Computed properties of Sr2InMnO5F (Pmmm)

This crystal was modelled from Sr2GaMnO5F (Pmmm) by replacing Ga by In.

The geometry is from PBEsol (our DFT code, 420 eV cutoff) under symmetry constraints. Single-point runs followed with r2SCAN (VASP). Values from the machine-learned potential MACE-MPA-0 follow a separate relaxation.

Computing times, on virtual CPUs of a shared Intel Xeon (Granite Rapids) server
Method | k-points | One run
PBEsol (our DFT code) | 9×9×5 | 2.6 min on 1 CPU
r2SCAN (VASP) | 9×9×5 | not given
HSEsol (our DFT code) | 5×5×3 | 2 min on 6 CPUs
MACE-MPA-0 | n/a | under 1 s on 1 CPU
One run is the wall time to compute the 10-atom cell from scratch, at fixed geometry with those k-points, plus any analysis of its bands, orbitals and charges, which differs between methods.

A machine-learned potential finds that this structure, once disturbed, distorts and gains at least 60 meV per atom. The density of states is a broadened average over interpolated bands, and can be 20% or more from the value at the Fermi level itself. The orbitals' densities at the program's own Fermi level add up to more than the PBEsol density of states. Two such values in three are over 10% too low, and some by half. The formation energy's elemental references include antiferromagnetic fcc Mn. Bulk Sr2InMnO5F was computed with parallel spins. At its relaxed geometry under PBEsol, the lower of two antiparallel starts ends about 25 meV per magnetic atom lower, so the moment, gap and stability given are not the ground state's.

data_Sr2InMnO5F
_symmetry_space_group_name_H-M 'Pmmm'
_symmetry_Int_Tables_number 47
_cell_length_a 3.952
_cell_length_b 4.04
_cell_length_c 7.992
_cell_angle_alpha 90
_cell_angle_beta 90
_cell_angle_gamma 90
loop_
_atom_site_label
_atom_site_fract_x
_atom_site_fract_y
_atom_site_fract_z
O1 0.5 0 0
O2 0 0.5 0
O3 0 0 0.2299
O4 0.5 0 0.5
F1 0 0.5 0.5
Mn1 0 0 0
In1 0 0 0.5
Sr1 0.5 0.5 0.2205

Property | PBEsol | MACE-MPA-0 | r2SCAN
Formation energy (eV/atom) | −2.300 | n/a | n/a
Spin moment per atom (μB) | 0.30 | n/a | 0.31
Volume per atom (Å³) | 12.76 | 13.53 | n/a
Bulk modulus (GPa) | 138 | 109 | n/a
Density of states at E_F (states/eV per atom) | 0.16 | n/a | 0.09

It has no band gap in PBEsol, and the states at the Fermi level are mainly Mn d and O p.

At 0 K, PBEsol finds it unstable in this magnetic order.